Relaxed structures: SnBi2PbO6

In SnBi2PbO6, a fraction x of the Bi atoms was replaced by La. Every composition used one cell of 20 atoms with 4 of these sites, and the atoms and the lattice relaxed.

SnLa2PbO6 (R3), relaxed in PBEsol (VASP):
{"group": "R3", "cell": {"a": 5.882, "c": 32.606}, "sites": [["La", "3a", 0, 0, 0.1083], ["La", "3a", 0, 0, 0.4929], ["La", "3a", 0, 0, 0.6031], ["La", "3a", 0, 0, 0.8753], ["O", "9b", 0.0006, 0.5978, 0.6153], ["O", "9b", 0.0366, 0.7465, 0.8138], ["O", "9b", 0.0401, 0.339, 0.4095], ["O", "9b", 0.0835, 0.3482, 0.2172], ["Pb", "3a", 0, 0, 0.3722], ["Pb", "3a", 0, 0, 0.9892], ["Sn", "3a", 0, 0, 0.2467], ["Sn", "3a", 0, 0, 0.7724]]}
